Computed properties of Ca3Al4Cd2 (P-62m)

This crystal was built from Ca3Al4Sn2 (P-62m) by replacing Sn by Cd.

Method
Our DFT code relaxed the cell in r2SCAN, with our DFT code's soft PAW datasets, plane waves to 500 eV, Gaussian smearing of 0.1 eV. A copy was also relaxed with PBEsol (our DFT code) and the machine-learned potential MACE-MPA-0.

Computing times, on virtual CPUs of a shared AMD EPYC server
Method | k-points | One run
r2SCAN (our DFT code) | 5×5×7 | 59 s on 1 CPU
PBEsol (our DFT code) | 5×5×7 | 30 s on 1 CPU
r2SCAN+rVV10 (VASP) | 5×5×7 | not given
SCAN+rVV10 (VASP) | 5×5×7 | not given
HSE06 (our DFT code) | 5×5×7 | 90 s on 4 CPUs
HISS (our DFT code) | 5×5×7 | 1.7 min on 4 CPUs
MACE-MPA-0 | n/a | under 1 s on 1 CPU
One run is the wall time to compute the 9-atom cell from scratch, at fixed geometry with those k-points, plus any analysis of its bands, orbitals and charges, which differs between methods.

The resistivity is only the part that phonons cause in a perfect, ordered crystal, by the Boltzmann equation with harmonic phonons and no thermal expansion. In tests, half of 74 compounds measured 1.1 to 2 times r2SCAN's value, or 1.2 to 2.1 times PBEsol's, in part from their defects. A quarter measured more, carbides often several times as much, and a few about a third less than was computed. The mean over directions is the inverse of the mean conductivity, and is near a polycrystal's value.

Properties
Method | Formation energy (eV/atom) | Volume per atom (Å³) | Resistivity from phonons at 300 K (mean over directions), in μΩ cm | Bulk modulus (GPa)
r2SCAN | −0.283 | 23.39 | 28.8 | n/a
PBEsol | −0.266 | 22.78 | 27.6 | 50
MACE-MPA-0 | −0.251 | 23.71 | n/a | 39

It has no band gap in r2SCAN. It has none in HSE06 or HISS either.

Stability
At 0 K, r2SCAN finds no imaginary vibration in a supercell of 108 atoms.

Structure
Hexagonal, P-62m (No. 189), with a = 7.664 Å, c = 4.138 Å
Al 1a (0, 0, 0), 3g (0, 0.7658, 1/2)
Ca 3f (0, 0.4065, 0)
Cd 2d (1/3, 2/3, 1/2)